Triclinic HfZrV2S8 from first principles

HfZrV2S8 was derived from HfTiS4 (Pc; itself made from HfO2 by substitution) by replacing Ti by V, then replacing 50% of the Hf by Zr in an ordered pattern.

How was it computed?
We optimised the atoms and lattice with plane-wave PBEsol in VASP. We then ran mBJ (VASP) on the result. For comparison we relaxed it with the machine-learned potential MACE-MPA-0.

Computing times, on virtual CPUs of a shared server
Method | k-points | One run
PBEsol (VASP) | 5×5×5 | 3.1 min on 8 CPUs
mBJ (VASP) | 5×5×5 | 27 min on 12 CPUs
HSE06 (VASP) | 3×3×3 | 34 min on 16 CPUs
MACE-MPA-0 | n/a | under 1 s on 1 CPU
One run is the wall time to compute the 12-atom cell from scratch, at fixed geometry with those k-points, plus any analysis of its bands, orbitals and charges, which differs between methods.

The formation energy's elemental references include the S8 molecule. The spins were started parallel, and another order may lie lower.

What does the calculation predict?
Band gap (eV): PBEsol gives 0.00, mBJ gives 0.39
Formation energy (eV/atom): PBEsol gives −1.070, MACE-MPA-0 gives −0.991
Spin moment per atom (μB): PBEsol gives 0.17, mBJ gives 0.17
Volume per atom (Å³): PBEsol gives 17.44, MACE-MPA-0 gives 18.10

It has no band gap in PBEsol.

What is known of its stability?
At 0 K, MACE-MPA-0 finds no imaginary vibration at the zone centre.

Where are the atoms?
data_HfZrV2S8
_symmetry_space_group_name_H-M 'P1'
_symmetry_Int_Tables_number 1
_cell_length_a 5.847
_cell_length_b 5.849
_cell_length_c 6.12
_cell_angle_alpha 90.29
_cell_angle_beta 90
_cell_angle_gamma 91.21
loop_
_atom_site_label
_atom_site_fract_x
_atom_site_fract_y
_atom_site_fract_z
S1 0.0725 0.3509 0.6453
S2 0.0745 0.8472 0.3565
S3 0.4468 0.497 0.9908
S4 0.4485 0.9955 0.0055
S5 0.5785 0.001 0.485
S6 0.5821 0.5043 0.519
S7 0.8993 0.3811 0.1173
S8 0.9031 0.8809 0.8823
V1 0.7183 0.2374 0.8122
V2 0.7196 0.7367 0.1857
Zr1 0.2793 0.2616 0.3114
Hf1 0.2777 0.7584 0.689